Relaxed structures: NaSrHgBi

Superlattices of NaSrHgBi and NaSrZnBi were built with (001) interfaces. Each has n planes of Hg and then n of Zn, and n was varied. Each stands free: its atoms and lattice relaxed, so the two kinds of layer share one in-plane lattice. The two pure crystals are given unstrained, in the same structure.

NaSrHgBi (F-43m), relaxed in WC (GPAW):
{"group": "F-43m", "cell": {"a": 7.8}, "sites": [["Bi", "4d", 0.25, 0.25, 0.75], ["Hg", "4c", 0.25, 0.25, 0.25], ["Na", "4a", 0, 0, 0], ["Sr", "4b", 0, 0, 0.5]]}

Na2Sr2ZnHgBi2 (P-4m2), 1 + 1 superlattice, relaxed in PBEsol (VASP):
{"group": "P-4m2", "cell": {"a": 5.502, "c": 7.673}, "sites": [["Bi", "1b", 0.5, 0.5, 0], ["Bi", "1d", 0, 0, 0.5], ["Hg", "1a", 0, 0, 0], ["Na", "2g", 0, 0.5, 0.2507], ["Sr", "2g", 0, 0.5, 0.7484], ["Zn", "1c", 0.5, 0.5, 0.5]]}

Na2Sr2ZnHgBi2 (P-4m2), 1 + 1 superlattice, relaxed in r2SCAN (VASP):
{"group": "P-4m2", "cell": {"a": 5.565, "c": 7.793}, "sites": [["Bi", "1b", 0.5, 0.5, 0], ["Bi", "1d", 0, 0, 0.5], ["Hg", "1a", 0, 0, 0], ["Na", "2g", 0, 0.5, 0.2515], ["Sr", "2g", 0, 0.5, 0.7485], ["Zn", "1c", 0.5, 0.5, 0.5]]}

Na2Sr2ZnHgBi2 (P-4m2), 1 + 1 superlattice, relaxed in WC (GPAW):
{"group": "P-4m2", "cell": {"a": 5.509, "c": 7.684}, "sites": [["Bi", "1b", 0.5, 0.5, 0], ["Bi", "1d", 0, 0, 0.5], ["Hg", "1a", 0, 0, 0], ["Na", "2g", 0, 0.5, 0.2506], ["Sr", "2g", 0, 0.5, 0.7481], ["Zn", "1c", 0.5, 0.5, 0.5]]}

Na2Sr2ZnHgBi2 (P-4m2), 2 + 2 superlattice, relaxed in HSE06 (VASP):
{"group": "P-4m2", "cell": {"a": 5.568, "c": 15.807}, "sites": [["Bi", "2g", 0, 0.5, 0.3766], ["Bi", "2g", 0, 0.5, 0.8734], ["Hg", "2g", 0, 0.5, 0.1258], ["Na", "1b", 0.5, 0.5, 0], ["Na", "1c", 0.5, 0.5, 0.5], ["Na", "2e", 0, 0, 0.2513], ["Sr", "1a", 0, 0, 0], ["Sr", "1d", 0, 0, 0.5], ["Sr", "2f", 0.5, 0.5, 0.2519], ["Zn", "2g", 0, 0.5, 0.6242]]}

Na2Sr2ZnHgBi2 (P-4m2), 2 + 2 superlattice, relaxed in PBEsol (VASP):
{"group": "P-4m2", "cell": {"a": 5.478, "c": 15.482}, "sites": [["Bi", "2g", 0, 0.5, 0.3768], ["Bi", "2g", 0, 0.5, 0.8733], ["Hg", "2g", 0, 0.5, 0.1261], ["Na", "1b", 0.5, 0.5, 0], ["Na", "1c", 0.5, 0.5, 0.5], ["Na", "2e", 0, 0, 0.2516], ["Sr", "1a", 0, 0, 0], ["Sr", "1d", 0, 0, 0.5], ["Sr", "2f", 0.5, 0.5, 0.2522], ["Zn", "2g", 0, 0.5, 0.623]]}

Na2Sr2ZnHgBi2 (P-4m2), 2 + 2 superlattice, relaxed in r2SCAN (VASP):
{"group": "P-4m2", "cell": {"a": 5.547, "c": 15.693}, "sites": [["Bi", "2g", 0, 0.5, 0.3768], ["Bi", "2g", 0, 0.5, 0.8733], ["Hg", "2g", 0, 0.5, 0.1259], ["Na", "1b", 0.5, 0.5, 0], ["Na", "1c", 0.5, 0.5, 0.5], ["Na", "2e", 0, 0, 0.2519], ["Sr", "1a", 0, 0, 0], ["Sr", "1d", 0, 0, 0.5], ["Sr", "2f", 0.5, 0.5, 0.2522], ["Zn", "2g", 0, 0.5, 0.6237]]}

Na2Sr2ZnHgBi2 (P-4m2), 3 + 3 superlattice, relaxed in HSE06 (VASP):
{"group": "P-4m2", "cell": {"a": 5.574, "c": 23.664}, "sites": [["Bi", "1a", 0, 0, 0], ["Bi", "1c", 0.5, 0.5, 0.5], ["Bi", "2e", 0, 0, 0.3351], ["Bi", "2f", 0.5, 0.5, 0.1684], ["Hg", "1b", 0.5, 0.5, 0], ["Hg", "2e", 0, 0, 0.1679], ["Na", "2g", 0, 0.5, 0.2516], ["Na", "2g", 0, 0.5, 0.5827], ["Na", "2g", 0, 0.5, 0.9161], ["Sr", "2g", 0, 0.5, 0.084], ["Sr", "2g", 0, 0.5, 0.4174], ["Sr", "2g", 0, 0.5, 0.7481], ["Zn", "1d", 0, 0, 0.5], ["Zn", "2f", 0.5, 0.5, 0.3345]]}

Na2Sr2ZnHgBi2 (P-4m2), 3 + 3 superlattice, relaxed in PBEsol (VASP):
{"group": "P-4m2", "cell": {"a": 5.503, "c": 23.005}, "sites": [["Bi", "1a", 0, 0, 0], ["Bi", "1c", 0.5, 0.5, 0.5], ["Bi", "2e", 0, 0, 0.3355], ["Bi", "2f", 0.5, 0.5, 0.1688], ["Hg", "1b", 0.5, 0.5, 0], ["Hg", "2e", 0, 0, 0.1682], ["Na", "2g", 0, 0.5, 0.2519], ["Na", "2g", 0, 0.5, 0.5824], ["Na", "2g", 0, 0.5, 0.9157], ["Sr", "2g", 0, 0.5, 0.0842], ["Sr", "2g", 0, 0.5, 0.4175], ["Sr", "2g", 0, 0.5, 0.7477], ["Zn", "1d", 0, 0, 0.5], ["Zn", "2f", 0.5, 0.5, 0.335]]}

Na2Sr2ZnHgBi2 (P-4m2), 3 + 3 superlattice, relaxed in r2SCAN (VASP):
{"group": "P-4m2", "cell": {"a": 5.565, "c": 23.353}, "sites": [["Bi", "1a", 0, 0, 0], ["Bi", "1c", 0.5, 0.5, 0.5], ["Bi", "2e", 0, 0, 0.3355], ["Bi", "2f", 0.5, 0.5, 0.1687], ["Hg", "1b", 0.5, 0.5, 0], ["Hg", "2e", 0, 0, 0.1681], ["Na", "2g", 0, 0.5, 0.2519], ["Na", "2g", 0, 0.5, 0.5826], ["Na", "2g", 0, 0.5, 0.9161], ["Sr", "2g", 0, 0.5, 0.0842], ["Sr", "2g", 0, 0.5, 0.4176], ["Sr", "2g", 0, 0.5, 0.7477], ["Zn", "1d", 0, 0, 0.5], ["Zn", "2f", 0.5, 0.5, 0.3356]]}

NaSrZnBi (F-43m), relaxed in PBEsol (VASP):
{"group": "F-43m", "cell": {"a": 7.703}, "sites": [["Bi", "4d", 0.25, 0.25, 0.75], ["Na", "4a", 0, 0, 0], ["Sr", "4b", 0, 0, 0.5], ["Zn", "4c", 0.25, 0.25, 0.25]]}

NaSrZnBi (F-43m), relaxed in WC (GPAW):
{"group": "F-43m", "cell": {"a": 7.711}, "sites": [["Bi", "4c", 0.25, 0.25, 0.25], ["Na", "4a", 0, 0, 0], ["Sr", "4b", 0, 0, 0.5], ["Zn", "4d", 0.25, 0.25, 0.75]]}
